Crystal record: CaSnS2 (Imma)

CaSnS2 was built from CaSnS2 (P21/m) by relaxing it anew from a structure of space group P4/mmm, then rearranging the Ca and Sn atoms into a pattern of space group Imma.

How was it computed?
Structure relaxed by r2SCAN in the program VASP. Also run on that structure: the hybrid HSE06 (VASP). Relaxed separately: PBEsol (VASP).

Computing times, on virtual CPUs of a shared Intel Xeon server
Method | k-points | One run
r2SCAN (VASP) | 5×5×5 | not given
r2SCAN (GPAW) | 5×5×5 | 32 min on 8 CPUs
PBEsol (VASP) | 5×5×5 | not given
mBEEF (VASP) | 5×5×5 | not given
mBJ (VASP) | 5×5×5 | not given
r2SCANh (VASP) | 3×3×3 | not given
HSE06 (VASP) | 3×3×3 | not given
One run is the wall time to compute the 16-atom cell from scratch, at fixed geometry with those k-points, plus any analysis of its bands, orbitals and charges, which differs between methods.

The formation energy's elemental references include the S8 molecule.

Where are the atoms?
{"space_group": "Imma (No. 74)", "abc_angstrom": [8.154, 11.562, 8.197], "angles": [90, 90, 90], "sites": [["S", "8g", 0.25, 0.0031, 0.75], ["S", "4e", 0, 0.25, 0.5071], ["S", "4e", 0, 0.75, 0.0062], ["Ca", "4a", 0, 0, 0], ["Ca", "4d", 0.25, 0.25, 0.75], ["Sn", "4c", 0.25, 0.25, 0.25], ["Sn", "4b", 0, 0, 0.5]]}

Ca has 6 S at 2.85 to 2.89 Å; Sn has 6 S at 2.89 to 2.93 Å.

What is known of its stability?
At 0 K, the machine-learned potential PET-OMat-S+D3(BJ) finds no imaginary vibration at the zone centre. In r2SCAN another ordering, of space group P4/mmm, lies 23 meV/atom lower.

What does the calculation predict?
Band gap (eV): r2SCAN gives 0.15, HSE06 gives 0.32, PBEsol gives 0.00
Formation energy (eV/atom): r2SCAN gives −1.404, PBEsol gives −1.306
Volume per atom (Å³): r2SCAN gives 24.15, PBEsol gives 23.36

The r2SCAN gap is so narrow that the bands may be crossed or inverted.